Ba3Pd3Zn3CdSi2 (Cm)

This crystal was modelled from BaPdZnGa (R3m) by replacing 66.7% of the Ga by Si in an ordered pattern, then replacing Ga by Cd.

Method
The geometry is from PBEsol (420 eV cutoff) under symmetry constraints. Values from the hybrid HSE06 and the machine-learned potential MACE-MPA-0 follow a separate relaxation.

Computing times, on virtual CPUs of a shared AMD EPYC server
Method | k-points | One run
PBEsol | 6×6×6 | 5 min on 1 CPU
r2SCAN | 6×6×6 | 3 min on 2 CPUs
HSE06 | 6×6×6 | 98 s on 12 CPUs
MACE-MPA-0 | n/a | under 1 s on 1 CPU
One run is the wall time to compute the 12-atom cell from scratch, at fixed geometry with those k-points, plus any analysis of its bands, orbitals and charges, which differs between methods.

PBEsol: This metal's shear constants change too much with the k-mesh or smearing to give. HSE06 tends to make a metal's bands too wide and its moments too large, so a GGA is often nearer to measurement. The density of states is a broadened average over interpolated bands, and can be 20% or more from the value at the Fermi level itself.

Structure
The crystal is monoclinic (Cm). Its primitive cell in fractional coordinates:
a, b, c = 6.189, 7.604, 7.648 Å; α, β, γ = 109.57°, 78.15°, 66.36°
Zn 0.3785 0.1901 0.001
Zn 0.7152 0.8581 0.3333
Zn 0.0462 0.5224 0.6656
Si 0.6111 0.8054 0.6662
Si 0.944 0.4725 0.0005
Cd 0.3246 0.1615 0.3333
Pd 0.2892 0.1458 0.6881
Pd 0.6439 0.791 0.9786
Pd 0.9377 0.5 0.3333
Ba 0.0019 0.9957 0.9942
Ba 0.3327 0.6667 0.3333
Ba 0.6628 0.3348 0.6725

Properties
Formation energy (eV/atom): PBEsol gives −0.451, HSE06 gives −0.512, MACE-MPA-0 gives −0.446
Volume per atom (Å³): PBEsol gives 23.81, HSE06 gives 24.99, MACE-MPA-0 gives 25.26
Bulk modulus (GPa): PBEsol gives 56, MACE-MPA-0 gives 41
Density of states within 0.4 eV of E_F (states/eV per atom): PBEsol gives 0.57, HSE06 gives 0.43
Highest phonon at Γ (cm⁻¹): PBEsol gives 299, MACE-MPA-0 gives 261

It has no band gap in PBEsol. It has none in HSE06 either.

Stability
At 0 K, PBEsol finds no imaginary vibration at the zone centre.